Tetragonal ZnHg4Se2Te3 from first principles

ZnHg4Se2Te3 was derived from CdHg4Se2Te3 (I-4m2; itself made from HgTe by substitution) by replacing Cd by Zn.

VASP relaxed the cell in PBEsol, with PBE PAW potentials (Zn, Se, Te, Hg), a 450 eV cutoff, Gaussian smearing of 0.02 eV. That geometry also served for the hybrid HSE06 (VASP). A copy was also relaxed with the machine-learned potential SevenNet-l3i5 and r2SCAN (VASP).

Computing times, on virtual CPUs of a shared Intel Xeon server
Method | k-points | One run
PBEsol (VASP) | 6×6×6 | 3.6 min on 1 CPU
r2SCAN (VASP) | 6×6×6 | 2.8 min on 8 CPUs
HSE06 (VASP) | 3×3×3 | 4.7 min on 8 CPUs
B3LYP (VASP) | 3×3×3 | 5.2 min on 8 CPUs
SevenNet-l3i5 | n/a | under 1 s on 1 CPU
One run is the wall time to compute the 10-atom cell from scratch, at fixed geometry with those k-points, plus any analysis of its bands, orbitals and charges, which differs between methods.

Spin-orbit coupling is left out of the properties listed below, though the crystal holds Hg and Te.

{"space_group": "I-4m2 (No. 119)", "abc_angstrom": [4.444, 4.444, 31.375], "angles": [90, 90, 90], "sites": [["Se", "4f", 0.5, 0, 0.1481], ["Zn", "2b", 0, 0, 0.5], ["Te", "2c", 0, 0.5, 0.25], ["Te", "4f", 0, 0.5, 0.0459], ["Hg", "4e", 0, 0, 0.1003], ["Hg", "4e", 0, 0, 0.304]]}

Zn has 4 Te at 2.65 Å; Hg has 2 Se at 2.68 and 2 Te at 2.79 to 2.80 Å.

At 0 K, PBEsol finds no imaginary vibration at the zone centre.

Property | PBEsol | HSE06 | SevenNet-l3i5 | r2SCAN
Band gap (eV) | 0.00 | 0.23 | n/a | 0.00
Formation energy (eV/atom) | −0.205 | n/a | −0.240 | n/a
Volume per atom (Å³) | 30.97 | n/a | 32.93 | 31.75
Bulk modulus (GPa) | 47 | n/a | 39 | n/a
Shear modulus (GPa) | 15 | n/a | 13 | n/a
Debye temperature from elasticity (K) | 152 | n/a | 140 | n/a

It has no band gap in PBEsol.